Relaxed structures: SnGe2C3

In SnGe2C3, one C atom in 18 (site 2 of 3) was replaced by B, N or P. All runs used one cell of 36 atoms, in which the atoms and the lattice relaxed.

B substituting for C (site 2 of 3) in SnGe2C3 (Cc), 1 in 18, relaxed in PBEsol:
36
Lattice="-5.0167 5.0276 2.3586 -5.0191 -5.027 2.3522 0.011 0.0061 9.445" pbc="T T T"
Ge -1.687 -0.002 1.176
C -1.777 1.642 2.288
C -4.906 1.808 2.327
C -5 -1.822 2.406
C -1.666 -1.542 2.43
Ge -6.687 -1.735 3.519
Ge -3.342 -1.637 3.545
Sn -6.69 1.714 3.533
Ge -3.351 1.677 3.534
C -3.254 -3.218 4.72
B -6.585 -0.124 4.693
C -3.426 0.022 4.66
C -3.348 3.224 4.809
Sn -5.031 -3.305 5.9
Sn -8.375 -0.019 5.903
Ge -5.008 0.018 5.916
Sn -1.657 -0.024 5.901
Ge -5.017 3.313 5.912
C -5.111 1.674 7.041
C -4.902 4.918 7.059
C -4.999 -1.546 7.171
Ge -3.333 -1.712 8.27
Ge -6.685 -1.63 8.262
Ge -6.696 1.676 8.257
Sn -3.336 1.704 8.265
C -3.438 -3.362 9.361
C -6.58 -3.231 9.419
C -3.24 -0.117 9.427
C -6.785 0.021 9.377
C -0.112 0.019 9.383
C -6.677 3.235 9.515
Ge -5.003 -3.361 10.604
Ge -8.359 0.01 10.607
Sn -5.014 -0.023 10.631
Ge -4.995 3.402 10.621
C -8.355 -1.553 11.844

N substituting for C (site 2 of 3) in SnGe2C3 (Cc), 1 in 18, relaxed in PBEsol:
36
Lattice="-5.0138 5.0249 2.3325 -5.0072 -5.0196 2.3352 0.016 -0.0025 9.3693" pbc="T T T"
Ge -1.675 0.008 1.161
C -1.772 1.662 2.287
C -4.918 1.788 2.33
C -5.007 -1.79 2.416
C -1.657 -1.536 2.419
Ge -6.677 -1.745 3.498
Ge -3.333 -1.632 3.513
Sn -6.699 1.733 3.505
Ge -3.348 1.67 3.504
C -3.449 0.015 4.613
C -3.219 -3.23 4.656
N -6.555 -0.14 4.662
C -3.319 3.229 4.738
Sn -8.367 -0.018 5.845
Ge -5 3.319 5.847
Sn -5 -3.329 5.853
Ge -4.98 0.004 5.859
Sn -1.667 -0.029 5.857
C -5.113 1.66 6.943
C -4.9 4.899 7.007
C -5 -1.545 7.083
Ge -3.321 -1.71 8.196
Ge -6.669 -1.632 8.191
Ge -6.679 1.67 8.182
Sn -3.333 1.704 8.195
C -3.432 -3.363 9.305
C -6.566 -3.223 9.34
C -3.221 -0.118 9.347
C -6.774 0.016 9.295
C -0.086 0.013 9.3
C -6.665 3.221 9.427
Ge -5.009 -3.349 10.528
Ge -8.346 0.009 10.524
Sn -5.001 -0.028 10.532
Ge -5.006 3.383 10.54
C -8.324 -1.537 11.786

P substituting for C (site 2 of 3) in SnGe2C3 (Cc), 1 in 18, relaxed in PBEsol:
36
Lattice="-5.0575 5.0776 2.3577 -5.0638 -5.076 2.341 0.0285 0.0158 9.4579" pbc="T T T"
Ge -1.729 -0.001 1.173
C -1.792 1.643 2.299
C -4.924 1.827 2.31
C -5.025 -1.856 2.382
C -1.679 -1.535 2.452
Ge -6.757 -1.937 3.368
Sn -6.761 1.926 3.398
Ge -3.376 1.697 3.538
Ge -3.37 -1.651 3.552
C -3.277 -3.225 4.741
P -6.646 -0.118 4.691
C -3.421 0.025 4.659
C -3.367 3.239 4.825
Sn -5.082 -3.323 5.92
Sn -1.633 -0.022 5.911
Ge -5.053 3.348 5.931
Sn -8.652 -0.004 6.035
Ge -4.855 0.041 6.045
C -5.143 1.712 7.064
C -5.025 -1.556 7.188
Ge -3.35 -1.716 8.265
Ge -6.732 -1.64 8.268
Ge -6.744 1.699 8.27
Sn -3.343 1.716 8.267
C -3.467 -3.392 9.337
C -6.617 -3.252 9.411
C -9.982 -0.106 9.403
C -3.266 -0.118 9.439
C -6.827 0.024 9.373
C -0.123 0.023 9.374
C -6.713 3.266 9.519
Ge -5.031 -3.394 10.582
Ge -8.408 0.014 10.587
Sn -5.05 -0.018 10.632
Ge -5.013 3.443 10.61
C -8.415 -1.562 11.82
